ZnCdCu2F8 (Cmme)

ZnCdCu2F8 was derived from CdCuF4 (I4/mcm) by replacing 50% of the Cd by Zn in an ordered pattern, then rearranging the Zn and Cd atoms into a pattern of space group Cmme.

Method
Structure relaxed by PBE in our DFT code. Also run on that structure: the hybrid r2SCANh (our DFT code) and local-orbital PBE+U (SIESTA; U = 5 eV on Cu 3d).

Computing times, on virtual CPUs of a shared Intel Xeon (Granite Rapids) server
Method | k-points | One run
PBE (our DFT code) | 4×4×3 | 57 s on 6 CPUs
PBE+U (SIESTA) | 4×4×3 | not given
r2SCAN (our DFT code) | 4×4×3 | 1.9 min on 4 CPUs
r2SCANh (our DFT code) | 2×2×2 | 2.6 min on 8 CPUs
One run is the wall time to compute the 24-atom cell from scratch, at fixed geometry with those k-points, plus any analysis of its bands, orbitals and charges, which differs between methods.

A machine-learned potential finds that this structure, once disturbed, distorts and gains at least 9 meV per atom. The r2SCANh k-mesh misses a band edge, which was reached by a step of 0.16 eV along the PBE bands. Bulk ZnCdCu2F8 (Cmme order) was computed with parallel spins. At its relaxed geometry under PBE, the lower of two antiparallel starts ends within 15 meV per magnetic atom, so the true order is left open.

Structure
The crystal is orthorhombic, Cmme (No. 67), with a = 7.563 Å, b = 10.235 Å, c = 7.477 Å. Its sites are F 8m (0, 0.1159, 0.070), 8m (0, 0.1229, 0.437), 16o (0.316, 0.1189, 0.230); Cu 4g (0, 3/4, 0.221), 4g (0, 1/4, 0.248); Zn 4a (1/4, 0, 0); Cd 4b (1/4, 0, 1/2).

Properties
Property | Method and value
Band gap (eV) | PBE gives 0.96, r2SCANh gives 3.72, PBE+U gives 2.76
Formation energy (eV/atom) | PBE gives −1.827
Spin moment per atom (μB) | PBE gives 0.17, r2SCANh gives 0.17, PBE+U gives 0.17
Volume per atom (Å³) | PBE gives 12.06
Harmonic-mean hole mass (m_e) | PBE+U gives 1.66

In PBE the valence edge is mainly F p and Cu d; the conduction edge is mainly Cu d and F p.

Stability
At 0 K, the machine-learned potential SevenNet-0 finds it unstable, with imaginary vibration at the zone centre (down to 63i cm⁻¹).